Relaxed structures: MgO

Films of MgO with (110) faces were cut to different thicknesses. Each has the bulk's composition, and bare surfaces. The in-plane lattice was held at the bulk's, and all atoms relaxed.

The (110) surface of MgO (Fm-3m), 7.4 Å film, relaxed in PBEsol (VASP):
10
Lattice="2.9768 0 0 0 4.2098 0 0 0 18.9535" pbc="T T F"
O 1.488 0 6.541
Mg 1.488 2.105 6.622
Mg 0 0 7.926
O 0 2.105 7.973
O 1.488 0 9.477
Mg 1.488 2.105 9.477
Mg 0 0 11.027
O 0 2.105 10.98
Mg 1.488 2.105 12.332
O 1.488 0 12.412

The (110) surface of MgO (Fm-3m), 10.4 Å film, relaxed in PBEsol (VASP):
14
Lattice="2.9768 0 0 0 4.2098 0 0 0 21.9302" pbc="T T F"
O 1.488 0 6.54
Mg 1.488 2.105 6.625
Mg 0 0 7.916
O 0 2.105 7.971
O 1.488 0 9.481
Mg 1.488 2.105 9.497
Mg 0 0 10.965
O 0 2.105 10.965
O 1.488 0 12.449
Mg 1.488 2.105 12.434
Mg 0 0 14.014
O 0 2.105 13.959
Mg 1.488 2.105 15.305
O 1.488 0 15.39
